Relaxed structures: GaAl2N3

One point defect at a time was put into GaAl2N3: N vacancy (site 3 of 6); Al-on-Ga antisite (site 1 of 2). The perfect cell has 48 atoms. Its lattice was held, and the atoms relaxed.

A neutral N vacancy (site 3 of 6) in GaAl2N3 (P3m1), 48-atom cell, spin-polarized, relaxed in PBEsol (VASP):
{"group": "P3m1", "cell": {"a": 6.27, "c": 15.177}, "sites": [["Al", "1a", 0, 0, 0.0031], ["Al", "1a", 0, 0, 0.3306], ["Al", "1a", 0, 0, 0.667], ["Al", "1c", "2/3", "1/3", 0.1676], ["Al", "3d", 0, 0.5, 0.0032], ["Al", "3d", 0.1665, 0.333, 0.1672], ["Al", "3d", 0.5004, 0.0007, 0.3319], ["Al", "3d", 0.5006, 0.0011, 0.6661], ["Ga", "1c", "2/3", "1/3", 0.4891], ["Ga", "1c", "2/3", "1/3", 0.8341], ["Ga", "3d", 0.1665, 0.333, 0.4987], ["Ga", "3d", 0.1667, 0.3335, 0.8339], ["N", "1a", 0, 0, 0.2056], ["N", "1a", 0, 0, 0.5419], ["N", "1a", 0, 0, 0.8779], ["N", "1c", "2/3", "1/3", 0.0424], ["N", "1c", "2/3", "1/3", 0.7051], ["N", "3d", 0, 0.5, 0.878], ["N", "3d", 0.166, 0.332, 0.3693], ["N", "3d", 0.1667, 0.3333, 0.0421], ["N", "3d", 0.1668, 0.3336, 0.7045], ["N", "3d", 0.5001, 0.0003, 0.2066], ["N", "3d", 0.501, 0.0019, 0.5406]]}

A neutral Al-on-Ga antisite (site 1 of 2) in GaAl2N3 (P3m1), 48-atom cell, relaxed in PBEsol (VASP):
{"group": "P3m1", "cell": {"a": 6.27, "c": 15.177}, "sites": [["Al", "1a", 0, 0, 0.0028], ["Al", "1a", 0, 0, 0.3307], ["Al", "1a", 0, 0, 0.6671], ["Al", "1c", "2/3", "1/3", 0.1665], ["Al", "1c", "2/3", "1/3", 0.8347], ["Al", "3d", 0.0001, 0.5001, 0.3306], ["Al", "3d", 0.1668, 0.3336, 0.1663], ["Al", "3d", 0.5002, 0.0005, 0.0021], ["Al", "3d", 0.5006, 0.0011, 0.6678], ["Ga", "1c", "2/3", "1/3", 0.4981], ["Ga", "3d", 0.1667, 0.3335, 0.8343], ["Ga", "3d", 0.1668, 0.3335, 0.4985], ["N", "1a", 0, 0, 0.2052], ["N", "1a", 0, 0, 0.5419], ["N", "1a", 0, 0, 0.8778], ["N", "1c", "2/3", "1/3", 0.0414], ["N", "1c", "2/3", "1/3", 0.3687], ["N", "1c", "2/3", "1/3", 0.7085], ["N", "3d", 0.0001, 0.5, 0.2053], ["N", "3d", 0.1666, 0.3333, 0.705], ["N", "3d", 0.1667, 0.3334, 0.369], ["N", "3d", 0.1669, 0.3337, 0.041], ["N", "3d", 0.5003, 0.0005, 0.5423], ["N", "3d", 0.5032, 0.0063, 0.8766]]}
